Relaxed structures: AuPd2InSn2

In AuPd2InSn2, every In atom was replaced by Cu or Ag. Each began in the structure of AuPd2InSn2, and the atoms and the lattice relaxed within its symmetry.

AuPd2AgSn2 (P-3m1), held on the lattice of AuPd2InSn2, relaxed in PBEsol:
{"group": "P-3m1", "cell": {"a": 4.585, "c": 6.383}, "sites": [["Ag", "1a", 0, 0, 0], ["Au", "1b", 0, 0, 0.5], ["Pd", "2d", "1/3", "2/3", 0.8367], ["Sn", "2d", "1/3", "2/3", 0.2818]]}
